Relaxed structures: Mo2RuNi

In Mo2RuNi, every Ru atom was replaced by Rh, Ir or Pt. Each began in the structure of Mo2RuNi, and the atoms and the lattice relaxed within its symmetry.

Mo2RuNi (I4/mmm), relaxed in optPBE-vdW (VASP):
{"group": "I4/mmm", "cell": {"a": 3.836, "c": 7.667}, "sites": [["Mo", "4d", 0, 0.5, 0.25], ["Ni", "2a", 0, 0, 0], ["Ru", "2b", 0, 0, 0.5]]}

Mo2RuNi (I4/mmm), relaxed in WC (GPAW):
{"group": "I4/mmm", "cell": {"a": 3.79, "c": 7.574}, "sites": [["Mo", "4d", 0, 0.5, 0.25], ["Ni", "2a", 0, 0, 0], ["Ru", "2b", 0, 0, 0.5]]}

Mo2RhNi (I4/mmm), relaxed in optPBE-vdW (VASP):
{"group": "I4/mmm", "cell": {"a": 3.786, "c": 7.89}, "sites": [["Mo", "4d", 0, 0.5, 0.25], ["Ni", "2a", 0, 0, 0], ["Rh", "2b", 0, 0, 0.5]]}

Mo2IrNi (I4/mmm), relaxed in PBEsol (our DFT code):
{"group": "I4/mmm", "cell": {"a": 3.738, "c": 7.836}, "sites": [["Ir", "2b", 0, 0, 0.5], ["Mo", "4d", 0, 0.5, 0.25], ["Ni", "2a", 0, 0, 0]]}

Mo2IrNi (I4/mmm), relaxed in optPBE-vdW (VASP):
{"group": "I4/mmm", "cell": {"a": 3.792, "c": 7.949}, "sites": [["Ir", "2b", 0, 0, 0.5], ["Mo", "4d", 0, 0.5, 0.25], ["Ni", "2a", 0, 0, 0]]}

Mo2PtNi (I4/mmm), relaxed in PBEsol (our DFT code):
{"group": "I4/mmm", "cell": {"a": 3.713, "c": 8.055}, "sites": [["Mo", "4d", 0, 0.5, 0.25], ["Ni", "2a", 0, 0, 0], ["Pt", "2b", 0, 0, 0.5]]}

Mo2PtNi (I4/mmm), relaxed in optPBE-vdW (VASP):
{"group": "I4/mmm", "cell": {"a": 3.769, "c": 8.174}, "sites": [["Mo", "4d", 0, 0.5, 0.25], ["Ni", "2a", 0, 0, 0], ["Pt", "2b", 0, 0, 0.5]]}

Mo2PtNi (I4/mmm), relaxed in WC (GPAW):
{"group": "I4/mmm", "cell": {"a": 3.723, "c": 8.063}, "sites": [["Mo", "4d", 0, 0.5, 0.25], ["Ni", "2a", 0, 0, 0], ["Pt", "2b", 0, 0, 0.5]]}
